Relaxed structures: CuPN2

In CuPN2, one Cu atom in 8 was replaced by Al or In. All runs used one cell of 32 atoms, in which the atoms and the lattice relaxed.

Al substituting for Cu in CuPN2 (I-42d), 1 in 8, relaxed in r2SCAN (VASP):
{"group": "I-4", "cell": {"a": 6.342, "c": 15.346}, "sites": [["Al", "2d", 0, 0.5, 0.75], ["Cu", "2a", 0, 0, 0], ["Cu", "2b", 0, 0, 0.5], ["Cu", "2c", 0, 0.5, 0.25], ["Cu", "8g", 0.2378, 0.2426, 0.3741], ["N", "8g", 0.0369, 0.204, 0.1855], ["N", "8g", 0.0373, 0.708, 0.9418], ["N", "8g", 0.0468, 0.7102, 0.4349], ["N", "8g", 0.0493, 0.2421, 0.6909], ["P", "4e", 0, 0, 0.252], ["P", "4f", 0, 0.5, 0.0038], ["P", "8g", 0.2361, 0.7546, 0.8761]]}

Al substituting for Cu in CuPN2 (I-42d), 1 in 8, relaxed in PBEsol (VASP):
{"group": "I-4", "cell": {"a": 6.267, "c": 15.553}, "sites": [["Al", "2d", 0, 0.5, 0.75], ["Cu", "2a", 0, 0, 0], ["Cu", "2b", 0, 0, 0.5], ["Cu", "2c", 0, 0.5, 0.25], ["Cu", "8g", 0.2453, 0.7545, 0.6248], ["N", "8g", 0.0349, 0.7102, 0.9403], ["N", "8g", 0.0357, 0.2103, 0.1859], ["N", "8g", 0.0413, 0.714, 0.4353], ["N", "8g", 0.0422, 0.2289, 0.6913], ["P", "4e", 0, 0, 0.249], ["P", "4f", 0, 0.5, 0.0035], ["P", "8g", 0.2402, 0.7518, 0.8757]]}

In substituting for Cu in CuPN2 (I-42d), 1 in 8, relaxed in r2SCAN (VASP):
{"group": "I-4", "cell": {"a": 6.487, "c": 15.242}, "sites": [["Cu", "2a", 0, 0, 0], ["Cu", "2b", 0, 0, 0.5], ["Cu", "2c", 0, 0.5, 0.25], ["Cu", "8g", 0.2462, 0.7499, 0.1247], ["In", "2d", 0, 0.5, 0.75], ["N", "8g", 0.0441, 0.7001, 0.4406], ["N", "8g", 0.0468, 0.2035, 0.1888], ["N", "8g", 0.0478, 0.7064, 0.9367], ["N", "8g", 0.0531, 0.1824, 0.6783], ["P", "4e", 0, 0, 0.2528], ["P", "4f", 0, 0.5, 0.5032], ["P", "8g", 0.2439, 0.2558, 0.1227]]}

In substituting for Cu in CuPN2 (I-42d), 1 in 8, relaxed in PBEsol (VASP):
{"group": "I-4", "cell": {"a": 6.414, "c": 15.425}, "sites": [["Cu", "2a", 0, 0, 0], ["Cu", "2b", 0, 0, 0.5], ["Cu", "2c", 0, 0.5, 0.25], ["Cu", "8g", 0.2464, 0.7504, 0.1247], ["In", "2d", 0, 0.5, 0.75], ["N", "8g", 0.0392, 0.7043, 0.4406], ["N", "8g", 0.0427, 0.2077, 0.1888], ["N", "8g", 0.044, 0.7104, 0.9366], ["N", "8g", 0.048, 0.1859, 0.6779], ["P", "4e", 0, 0, 0.2524], ["P", "4f", 0, 0.5, 0.5033], ["P", "8g", 0.2434, 0.2563, 0.1225]]}
